Relaxed structures: Ge2Sc2Te5

The Sc and Ge atoms of Ge2Sc2Te5 were arranged in different patterns on the sites that they share. All patterns used one cell of 18 atoms with 8 of these sites, and the atoms and the lattice relaxed.

Ge2Sc2Te5 (P3m1), relaxed in rev-vdW-DF2 (VASP):
{"group": "P3m1", "cell": {"a": 4.093, "c": 35.548}, "sites": [["Ge", "1a", 0, 0, 0.1676], ["Ge", "1a", 0, 0, 0.6655], ["Ge", "1a", 0, 0, 0.8339], ["Ge", "1b", "1/3", "2/3", 0.4455], ["Sc", "1a", 0, 0, 0.3415], ["Sc", "1b", "1/3", "2/3", 0.9493], ["Sc", "1c", "2/3", "1/3", 0.0522], ["Sc", "1c", "2/3", "1/3", 0.549], ["Te", "1a", 0, 0, 0.0008], ["Te", "1a", 0, 0, 0.4963], ["Te", "1b", "1/3", "2/3", 0.098], ["Te", "1b", "1/3", "2/3", 0.2977], ["Te", "1b", "1/3", "2/3", 0.5942], ["Te", "1b", "1/3", "2/3", 0.792], ["Te", "1c", "2/3", "1/3", 0.2096], ["Te", "1c", "2/3", "1/3", 0.3957], ["Te", "1c", "2/3", "1/3", 0.7075], ["Te", "1c", "2/3", "1/3", 0.9036]]}
